Relaxed structures: MgZnSnO4

One point defect at a time was put into MgZnSnO4: O vacancy (next to 1 Mg, 2 Sn and 1 Zn); Zn-on-Mg antisite; Mg-on-Sn antisite. The perfect cell has 28 atoms. Its lattice was held, and the atoms relaxed.

MgZnSnO4 (Imma), relaxed in r2SCAN (VASP):
{"group": "Imma", "cell": {"a": 6.046, "b": 6.23, "c": 8.696}, "sites": [["Mg", "4e", 0, 0.25, 0.8626], ["O", "8h", 0, 0.0154, 0.2655], ["O", "8i", 0.2331, 0.25, 0.5002], ["Sn", "4b", 0, 0, 0.5], ["Zn", "4c", 0.25, 0.25, 0.25]]}

A neutral O vacancy (next to 1 Mg, 2 Sn and 1 Zn) in MgZnSnO4 (Imma), 28-atom cell, relaxed in r2SCAN (VASP):
27
Lattice="-6.0456 0 0 0 -6.2298 0 0 0 8.6962" pbc="T T T"
O -4.414 -4.672 0.003
O -1.62 -4.672 0.021
O -1.615 -1.557 0.006
Mg -6.039 -4.672 1.171
O -3.021 -3.007 2.031
O -3.021 -0.108 2.031
Zn -4.541 -1.557 2.23
Zn -1.493 -1.557 2.17
O -6.042 -3.03 2.288
O -6.042 -0.085 2.288
Mg -3.12 -4.672 3.044
O -1.465 -1.557 4.337
Sn -0.081 -6.159 4.356
O -4.529 -4.672 4.374
Sn -0.081 -3.185 4.356
O -4.747 -1.557 4.363
Mg -3.086 -1.557 5.515
O -6.01 -6.121 6.429
O -6.01 -3.224 6.429
Zn -4.461 -4.672 6.463
O -2.966 -6.128 6.644
Zn -1.411 -4.672 6.64
O -2.966 -3.217 6.644
Mg -0.007 -1.557 7.509
Sn -3.03 -3.105 8.685
O -4.429 -1.557 8.683
Sn -3.03 -0.01 8.685

A neutral O vacancy (next to 1 Mg, 2 Sn and 1 Zn) in MgZnSnO4 (Imma), 28-atom cell, relaxed in PBEsol (VASP):
27
Lattice="-6.0529 0 0 0 -6.2382 0 0 0 8.7031" pbc="T T T"
O -4.424 -4.679 0
O -1.62 -4.679 0.021
O -1.615 -1.56 0.008
Mg -6.047 -4.679 1.177
O -3.024 -3.004 2.037
O -3.024 -0.115 2.037
Zn -4.546 -1.56 2.228
Zn -1.49 -1.56 2.169
O -6.048 -3.027 2.286
O -6.048 -0.092 2.286
Mg -3.119 -4.679 3.045
O -1.471 -1.56 4.336
Sn -0.079 -6.17 4.358
O -4.533 -4.679 4.382
Sn -0.079 -3.188 4.358
O -4.752 -1.56 4.366
Mg -3.091 -1.56 5.521
O -6.018 -6.12 6.437
O -6.018 -3.237 6.437
Zn -4.465 -4.679 6.472
O -2.967 -6.13 6.646
O -2.967 -3.227 6.646
Zn -1.415 -4.679 6.651
Mg -0.01 -1.56 7.508
Sn -3.035 -3.109 8.693
O -4.441 -1.56 8.691
Sn -3.035 -0.01 8.693

A neutral Zn-on-Mg antisite in MgZnSnO4 (Imma), 28-atom cell, relaxed in r2SCAN (VASP):
28
Lattice="-6.0456 0 0 0 -6.2298 0 0 0 8.6962" pbc="T T T"
Sn -3.023 -3.113 0.002
O -4.429 -1.557 0
O -1.616 -1.557 0
Sn -3.023 -0.002 0.002
Zn 0 -4.672 1.219
O -3.023 -3.017 2.039
O -3.023 -0.098 2.039
Zn -4.529 -1.557 2.171
Zn -1.517 -1.557 2.171
O 0 -3.009 2.305
O 0 -0.106 2.305
Mg -3.023 -4.672 3.144
Sn 0 -6.228 4.35
O -4.637 -4.672 4.343
O -1.408 -4.672 4.343
Sn 0 -3.117 4.35
O -4.638 -1.557 4.345
O -1.408 -1.557 4.345
Mg -3.023 -1.557 5.542
O 0 -6.136 6.386
O 0 -3.209 6.386
Zn -4.537 -4.672 6.525
Zn -1.509 -4.672 6.525
O -3.023 -6.133 6.658
O -3.023 -3.212 6.658
Mg 0 -1.557 7.512
O -4.434 -4.672 8.693
O -1.611 -4.672 8.693

A neutral Zn-on-Mg antisite in MgZnSnO4 (Imma), 28-atom cell, relaxed in PBEsol (VASP):
28
Lattice="-6.0529 0 0 0 -6.2382 0 0 0 8.7031" pbc="T T T"
O -4.448 -4.679 0
O -1.605 -4.679 0
Sn -3.026 -3.118 0.004
O -4.437 -1.56 0.002
O -1.615 -1.56 0.002
Sn -3.026 -0.001 0.004
Zn 0 -4.679 1.229
O -3.026 -3.014 2.045
O -3.026 -0.105 2.045
Zn -4.533 -1.56 2.171
Zn -1.52 -1.56 2.171
O 0 -3.01 2.3
O 0 -0.109 2.3
Mg -3.026 -4.679 3.14
O -4.638 -4.679 4.35
O -1.414 -4.679 4.35
O -4.64 -1.56 4.343
O -1.413 -1.56 4.343
Sn 0 -6.236 4.351
Sn 0 -3.122 4.351
Mg -3.026 -1.56 5.552
O 0 -6.139 6.393
O 0 -3.218 6.393
Zn -4.544 -4.679 6.531
Zn -1.509 -4.679 6.531
O -3.026 -6.133 6.662
O -3.026 -3.224 6.662
Mg 0 -1.56 7.514

A neutral Mg-on-Sn antisite in MgZnSnO4 (Imma), 28-atom cell, spin-polarized, relaxed in r2SCAN (VASP):
{"group": "P2/m", "cell": {"a": 6.23, "b": 6.046, "c": 8.696, "beta": 90.0}, "sites": [["Mg", "1c", 0, 0, 0.5], ["Mg", "2m", 0.2483, 0, 0.8641], ["Mg", "2n", 0.2549, 0.5, 0.6263], ["O", "2m", 0.0216, 0, 0.2587], ["O", "2m", 0.4816, 0, 0.2599], ["O", "2n", 0.0138, 0.5, 0.2369], ["O", "2n", 0.4765, 0.5, 0.2365], ["O", "4o", 0.2497, 0.2695, 0], ["O", "4o", 0.2535, 0.2314, 0.4974], ["Sn", "1b", 0, 0.5, 0], ["Sn", "1e", 0.5, 0.5, 0], ["Sn", "1g", 0.5, 0, 0.5], ["Zn", "4o", 0.2436, 0.2484, 0.2597]]}

A neutral Mg-on-Sn antisite in MgZnSnO4 (Imma), 28-atom cell, spin-polarized, relaxed in PBEsol (VASP) (doubtful):
{"group": "P2/m", "cell": {"a": 6.238, "b": 6.053, "c": 8.703, "beta": 90.0}, "sites": [["Mg", "1c", 0, 0, 0.5], ["Mg", "2m", 0.2464, 0, 0.8629], ["Mg", "2n", 0.2558, 0.5, 0.6267], ["O", "2m", 0.0235, 0, 0.2589], ["O", "2m", 0.4805, 0, 0.2592], ["O", "2n", 0.0149, 0.5, 0.2375], ["O", "2n", 0.4733, 0.5, 0.2373], ["O", "4o", 0.25, 0.2691, 0.9997], ["O", "4o", 0.2536, 0.2314, 0.4979], ["Sn", "1b", 0, 0.5, 0], ["Sn", "1e", 0.5, 0.5, 0], ["Sn", "1g", 0.5, 0, 0.5], ["Zn", "4o", 0.2423, 0.2475, 0.2595]]}
